Relaxed structures: Mn3C

In Mn3C, every C atom was replaced by B or Si. Each began in the structure of Mn3C, and the atoms and the lattice relaxed within its symmetry.

Mn3C (Pnma), relaxed in r2SCAN (VASP):
{"group": "Pnma", "cell": {"a": 4.897, "b": 6.622, "c": 4.41}, "sites": [["C", "4c", 0.1225, 0.75, 0.4342], ["Mn", "4c", 0.0304, 0.25, 0.1602], ["Mn", "8d", 0.1868, 0.0651, 0.6553]]}

Mn3B (Pnma), spin-polarized, relaxed in PBEsol (VASP):
{"group": "Pnma", "cell": {"a": 5.252, "b": 6.503, "c": 4.326}, "sites": [["B", "4c", 0.1164, 0.75, 0.4214], ["Mn", "4c", 0.02, 0.25, 0.1247], ["Mn", "8d", 0.1828, 0.051, 0.6404]]}

Mn3B (Pnma), held on the lattice of Mn3C, relaxed in r2SCAN (VASP):
{"group": "Pnma", "cell": {"a": 4.897, "b": 6.623, "c": 4.41}, "sites": [["B", "4c", 0.1199, 0.75, 0.4219], ["Mn", "4c", 0.0214, 0.25, 0.1465], ["Mn", "8d", 0.1888, 0.0553, 0.64]]}

Mn3B (Pnma), held on the lattice of Mn3C, relaxed in PBEsol (VASP):
{"group": "Pnma", "cell": {"a": 4.882, "b": 6.597, "c": 4.394}, "sites": [["B", "4c", 0.12, 0.75, 0.4229], ["Mn", "4c", 0.0215, 0.25, 0.1461], ["Mn", "8d", 0.1891, 0.0553, 0.6407]]}
